Monoclinic HgAsOSe from first principles

HgAsOSe was derived from HgBiOS (C2) by replacing S by Se, then replacing Bi by As.

The geometry is from PBEsol (our DFT code, 420 eV cutoff) under symmetry constraints. Single-point runs followed with the hybrid HSE06 (VASP). Values from r2SCAN (our DFT code) and TM (VASP) follow a separate relaxation.

Computing times, on virtual CPUs of a shared AMD EPYC server
Method | k-points | One run
PBEsol (our DFT code) | 7×7×2 | 42 s on 1 CPU
r2SCAN (our DFT code) | 7×7×2 | 41 s on 1 CPU
TM (VASP) | 7×7×2 | not given
HSE06 (VASP) | 4×4×1 | not given
One run is the wall time to compute the 8-atom cell from scratch, at fixed geometry with those k-points, plus any analysis of its bands, orbitals and charges, which differs between methods.

A machine-learned potential finds that this structure, once disturbed, distorts and gains at least 26 meV per atom. The relaxed crystal lies within 0.1 Å of the higher symmetry C2/m. In a test of crystals so near a higher symmetry, about one in twenty had stopped over 1 meV per atom short of its minimum. Spin-orbit coupling is left out of the properties listed below, though the crystal holds Hg. TM is Tao and Mo's meta-GGA, which comes from an expansion of the density matrix. TM typically makes a semiconductor's gap 1.0 eV too narrow.

The crystal is monoclinic (C2). Its primitive cell in extended XYZ format, in Å:
8
Lattice="2.8311 -2.693 -0.1339 2.8311 2.693 -0.1339 -2.6482 0 11.0879" pbc="T T T"
O 2.831 -1.157 -0.134
O 2.831 1.783 -0.134
Se 1.69 0.308 8.064
Se 1.324 0.308 2.756
Hg -0.439 0.285 4.584
Hg 3.452 0.285 6.236
As -1.972 0.313 9.875
As 4.986 0.313 0.945

As has 2 O at 1.85 and 1 Se at 2.53 Å.

Property | PBEsol | HSE06 | r2SCAN | TM
Band gap (eV) | 1.15 | 1.91 | 1.80 | 1.03
Formation energy (eV/atom) | −0.465 | n/a | −0.506 | −0.491
Volume per atom (Å³) | 20.90 | n/a | 23.27 | 20.58
Harmonic-mean electron mass (m_e) | n/a | n/a | 1.078 | 0.647
Harmonic-mean hole mass (m_e) | 0.82 | n/a | n/a | 0.86
Long-wavelength refractive index | 3.16 | n/a | 2.64 | n/a

In PBEsol the gap is indirect; the valence edge is mainly Se p; the conduction edge is mainly Se p and Hg s. The machine-learned potential MACE-MPA-0 has no result, as it relaxes the crystal to another structure.

At 0 K, PBEsol finds a vibration that is very soft or unstable.